Relaxed structures: Cd2ZnTe3

Biaxial strain was applied to Cd2ZnTe3 in the (001) plane. Positive strain is tensile. The atoms and the rest of the lattice relaxed, so that the only stress is the imposed one.

Cd2ZnTe3 (I-4m2), -1% biaxial strain in the (001) plane, relaxed in PBE (GPAW):
{"group": "I-4m2", "cell": {"a": 4.512, "c": 19.648}, "sites": [["Cd", "4e", 0, 0, 0.3373], ["Te", "2c", 0, 0.5, 0.25], ["Te", "4f", 0, 0.5, 0.575], ["Zn", "2a", 0, 0, 0]]}

Cd2ZnTe3 (I-4m2), -2% biaxial strain in the (001) plane, relaxed in PBE (GPAW):
{"group": "I-4m2", "cell": {"a": 4.466, "c": 19.877}, "sites": [["Cd", "4e", 0, 0, 0.3372], ["Te", "2c", 0, 0.5, 0.25], ["Te", "4f", 0, 0.5, 0.575], ["Zn", "2a", 0, 0, 0]]}

Cd2ZnTe3 (I-4m2), -3% biaxial strain in the (001) plane, relaxed in PBE (GPAW):
{"group": "I-4m2", "cell": {"a": 4.42, "c": 20.104}, "sites": [["Cd", "4e", 0, 0, 0.3372], ["Te", "2c", 0, 0.5, 0.25], ["Te", "4f", 0, 0.5, 0.5751], ["Zn", "2a", 0, 0, 0]]}

Cd2ZnTe3 (I-4m2), -3% biaxial strain in the (001) plane, other dimensions held, relaxed in PBE (GPAW):
{"group": "I-4m2", "cell": {"a": 4.42, "c": 19.415}, "sites": [["Cd", "4e", 0, 0, 0.3373], ["Te", "2c", 0, 0.5, 0.25], ["Te", "4f", 0, 0.5, 0.5749], ["Zn", "2a", 0, 0, 0]]}
